Relaxed structures: CrAu8Ag2

Films of CrAu8Ag2 with (001) faces were cut to different thicknesses. Each has the bulk's composition, and bare surfaces. Indices refer to the conventional cell of the ordered crystal (P-1). The in-plane lattice was held at the bulk's, and all atoms relaxed.

The (001) surface of CrAu8Ag2 (P-1), 7.6 Å film, spin-polarized, not the ground state, relaxed in PBEsol:
11
Lattice="4.9562 0 0 -0.7896 4.9137 0 0 0 19.892" pbc="T T F"
Au 3.386 2.148 6.721
Au 0.887 1.002 7.295
Ag 2.565 4.557 7.783
Au 0.085 3.419 8.561
Au 2.541 2.086 9.353
Cr 0.084 0.843 9.946
Au 1.793 4.514 10.539
Au 4.249 3.181 11.331
Ag 1.768 2.043 12.109
Au 4.236 0.684 12.597
Au 0.948 4.452 13.171

The (001) surface of CrAu8Ag2 (P-1), 15.1 Å film, spin-polarized, not the ground state, relaxed in PBEsol:
22
Lattice="4.9562 0 0 -0.7896 4.9137 0 0 0 27.4435" pbc="T T F"
Au 3.372 2.173 6.706
Au 0.87 1.033 7.277
Ag 2.541 4.583 7.787
Au 0.069 3.452 8.556
Au 2.516 2.112 9.327
Cr 0.042 0.861 9.932
Au 1.747 4.545 10.611
Au 4.243 3.236 11.283
Ag 1.744 1.984 12.019
Au 4.248 0.707 12.648
Au 0.966 4.357 13.39
Au 3.451 3.087 14.054
Au 0.959 1.823 14.795
Ag 3.462 0.546 15.425
Au 0.174 4.208 16.161
Au 2.67 2.899 16.833
Cr 0.209 1.669 17.512
Au 2.691 0.418 18.116
Au -0.608 3.992 18.887
Ag 1.876 2.86 19.656
Au 4.337 1.497 20.166
Au 1.835 0.357 20.737

The (001) surface of CrAu8Ag2 (P-1), 22.7 Å film, spin-polarized, not the ground state, relaxed in PBEsol:
33
Lattice="4.9562 0 0 -0.7896 4.9137 0 0 0 34.9949" pbc="T T F"
Au 3.351 2.201 6.709
Au 0.848 1.06 7.281
Ag 2.521 4.61 7.792
Au 0.048 3.478 8.559
Au 2.494 2.137 9.328
Cr 0.018 0.888 9.934
Au 1.721 4.571 10.61
Au 4.217 3.261 11.286
Ag 1.716 2.006 12.019
Au 4.217 0.73 12.649
Au 0.937 4.378 13.392
Au 3.418 3.107 14.054
Au 0.923 1.84 14.79
Ag 3.427 0.563 15.437
Au 0.152 4.232 16.158
Au 2.637 2.918 16.817
Cr 0.167 1.687 17.497
Au 2.654 0.455 18.178
Au -0.608 4.054 18.837
Ag 1.863 2.81 19.558
Au 4.368 1.533 20.205
Au 1.873 0.266 20.941
Au 3.564 3.908 21.603
Au 1.073 2.643 22.346
Ag 3.574 1.367 22.976
Au 1.074 0.112 23.709
Au 2.78 3.715 24.385
Cr 0.316 2.485 25.061
Au 2.796 1.236 25.667
Au -0.503 4.809 26.436
Ag 1.98 3.676 27.203
Au 4.442 2.313 27.713
Au 1.939 1.172 28.286
